Computed properties of NbW6 (R-3m)

NbW6 was modelled from TiW6 (R-3m; itself made from W by substitution) by replacing Ti by Nb.

We optimised the atoms and lattice with plane-wave r2SCAN, keeping the symmetry. For comparison we relaxed it with the hybrid HSE12s and PBEsol.

Computing times, on virtual CPUs of a shared AMD EPYC server
Method | k-points | One run
r2SCAN | 9×9×9 | 64 s on 1 CPU
PBEsol | 9×9×9 | 32 s on 1 CPU
HSE12s | 7×7×7 | 37 s on 6 CPUs
One run is the wall time to compute the 7-atom cell from scratch, at fixed geometry with those k-points, plus any analysis of its bands, orbitals and charges, which differs between methods.

The resistivity is only the part that phonons cause in a perfect, ordered crystal, by the Boltzmann equation with harmonic phonons and no thermal expansion. In tests, half of 74 compounds measured 1.1 to 2 times r2SCAN's value, or 1.2 to 2.1 times PBEsol's, in part from their defects. A quarter measured more, carbides often several times as much, and a few about a third less than was computed. Spin-orbit coupling is left out, and can matter with W: in tests with Ta, W, Re, Ir and Pt, leaving it out put the resistivity 4 to 36% low. The mean over directions is the inverse of the mean conductivity, and is near a polycrystal's value. HSE12s tends to make a metal's bands too wide and its moments too large, so a GGA is often nearer to measurement. HSE12s is a refit of the screened hybrid HSE06, with more exact exchange of half the range.

Property | Method and value
Formation energy (eV/atom) | r2SCAN gives −0.041, PBEsol gives −0.046
Volume per atom (Å³) | r2SCAN gives 16.14, HSE12s gives 16.00, PBEsol gives 15.89
Resistivity from phonons at 300 K (mean over directions), in μΩ cm | r2SCAN gives 4.74, PBEsol gives 4.38
Bulk modulus (GPa) | PBEsol gives 304

It has no band gap in r2SCAN, and the states at the Fermi level are mainly W d. It has none in HSE12s either.

At 0 K, r2SCAN finds no imaginary vibration in a supercell of 448 atoms.

data_NbW6
_symmetry_space_group_name_H-M 'R-3m'
_symmetry_Int_Tables_number 166
_cell_length_a 4.502
_cell_length_b 4.502
_cell_length_c 19.316
_cell_angle_alpha 90
_cell_angle_beta 90
_cell_angle_gamma 120
loop_
_atom_site_label
_atom_site_fract_x
_atom_site_fract_y
_atom_site_fract_z
Nb1 0 0 0
W1 0 0 0.4287
W2 0 0 0.1438
W3 0 0 0.2848